HfZrNbS6 (P312)

The starting structure is that of HfS2 (P-3m1), with 1/3 of the Hf replaced by Nb and 1/3 of the Hf replaced by Zr in one ordered arrangement.

Structure relaxed by r2SCAN+D3(BJ) in our DFT code. Also run on that structure: the hybrid HSE06+D3(BJ) (our DFT code) and the hybrid HSEsol (our DFT code). Relaxed separately: rVV10 (our DFT code).

Computing times, on virtual CPUs of a shared AMD EPYC server
Method | k-points | One run
r2SCAN+D3(BJ) (our DFT code) | 6×6×5 | 60 s on 1 CPU
r2SCAN+D3(BJ) (VASP) | 6×6×5 | not given
rVV10 (our DFT code) | 6×6×5 | 33 s on 1 CPU
r2SCAN (our DFT code) | 6×6×5 | 39 s on 1 CPU
HSE06+D3(BJ) (our DFT code) | 6×6×5 | 71 s on 4 CPUs
HSEsol (our DFT code) | 6×6×5 | 76 s on 4 CPUs
PBEsol+DMFT (w2dynamics) | 6×6×6 | not given
One run is the wall time to compute the 9-atom cell from scratch, at fixed geometry with those k-points, plus any analysis of its bands, orbitals and charges, which differs between methods. DMFT's k-points and times are for primitive cells, which can have fewer atoms, and one run covers its bands and all the iterations of its loop.

The formation energy's elemental references include the S8 molecule. HSE06+D3(BJ) tends to make a metal's bands too wide and its moments too large, so a GGA is often nearer to measurement. HSEsol tends to make a metal's bands too wide and its moments too large, so a GGA is often nearer to measurement. HSEsol is HSE06's screened hybrid on PBEsol in place of PBE. The density of states is a broadened average over interpolated bands, and can be 20% or more from the value at the Fermi level itself. The k-mesh alone can make changes of about 3% in the density of states, so its trend here is hardly resolved.

The crystal is trigonal (P312). Its primitive cell in POSCAR format:
HfZrNbS6
1.0
6.1441 0 0
-3.0721 5.321 0
0 0 5.8533
S Zr Nb Hf
6 1 1 1
Direct
0.3239 0.3273 0.7477
0.0034 0.3273 0.2523
0.0034 0.6761 0.7477
0.6727 0.6761 0.2523
0.6727 0.9966 0.7477
0.3239 0.9966 0.2523
0.6667 0.3333 0
0 0 0
0.3333 0.6667 0

At 0 K, rVV10 finds no imaginary vibration at the zone centre.

Property | Method and value
Formation energy (eV/atom) | r2SCAN+D3(BJ) gives −1.626, rVV10 gives −1.474
Volume per atom (Å³) | r2SCAN+D3(BJ) gives 21.26, rVV10 gives 21.74
Bulk modulus (GPa) | rVV10 gives 42
Density of states at E_F (states/eV per atom) | r2SCAN+D3(BJ) gives 0.48, HSE06+D3(BJ) gives 0.39, rVV10 gives 0.51, HSEsol gives 0.39
Shear modulus (GPa) | rVV10 gives 27
Highest phonon at Γ (cm⁻¹) | rVV10 gives 330

It has no band gap in r2SCAN+D3(BJ). It has none in HSE06+D3(BJ) or HSEsol either. Dynamical mean-field theory (PBEsol+DMFT in w2dynamics; U = 3 eV and J = 0.48 eV on Nb d; a static U of 3 eV on S p) describes the paramagnet at 600 K. Such results depend on U and J, and some true Mott insulators stay metals. The paramagnet is a Fermi liquid. It has a mass enhancement of 1.1 and no large unscreened d moment.